Monoclinic Au2AsPSe8 from first principles

This crystal was modelled from AuPO4 (C2/c) by replacing 50% of the P by As in an ordered pattern, then replacing O by Se.

We optimised the atoms and lattice with plane-wave r2SCAN in our DFT code, keeping the symmetry. We then ran the hybrid HSE06 (VASP) on the result. For comparison we relaxed it with PBEsol (our DFT code).

Computing times, on virtual CPUs of a shared AMD EPYC server
Method | k-points | One run
r2SCAN (our DFT code) | 4×4×3 | 2.5 min on 1 CPU
PBEsol (our DFT code) | 4×4×3 | 86 s on 1 CPU
r2SCAN+D3(BJ) (our DFT code) | 4×4×3 | 71 s on 1 CPU
DD-r2SCANH (VASP) | 2×2×2 | not given
HSE06 (VASP) | 2×2×2 | not given
One run is the wall time to compute the 12-atom cell from scratch, at fixed geometry with those k-points, plus any analysis of its bands, orbitals and charges, which differs between methods. One run of DD-r2SCANH (VASP) leaves out the run for its permittivity.

A machine-learned potential finds that this structure, once disturbed, distorts and gains at least 6 meV per atom. The formation energy's elemental references include orthorhombic P.

The crystal is monoclinic (C2). Its primitive cell in extended XYZ format, in Å:
12
Lattice="-3.9105 -0.7227 4.5784 3.9105 -0.7227 4.5784 0 9.2598 -0.1622" pbc="T T T"
Se -1.853 -0.25 4.57
Se 2.056 8.105 4.526
Se -1.853 3.435 4.506
Se 2.056 4.339 4.387
Se 0.338 6.892 1.865
Se -0.414 0.708 6.858
Se 0.338 5.553 7.048
Se -0.414 2.477 2.217
As -3.381 1.592 4.538
P 3.243 6.222 4.457
Au 1.897 8.805 2.129
Au 1.897 3.64 6.784

At 0 K, r2SCAN finds it unstable, with imaginary vibration at the zone centre (down to 33i cm⁻¹).

Band gap (eV): r2SCAN gives 0.67, HSE06 gives 1.08, PBEsol gives 0.42
Formation energy (eV/atom): r2SCAN gives −0.027, PBEsol gives 0.020
Volume per atom (Å³): r2SCAN gives 27.55, PBEsol gives 25.91
Harmonic-mean electron mass (m_e): r2SCAN gives 0.732, PBEsol gives 0.539

In r2SCAN the gap is indirect; the valence edge is mainly Se p; the conduction edge is mainly Se p and Au d. VdW-DF2 in the program VASP disagrees on the volume per atom, giving 30.38 Å³. The machine-learned potential MACE-MPA-0 has no result, as it relaxes the crystal to another structure.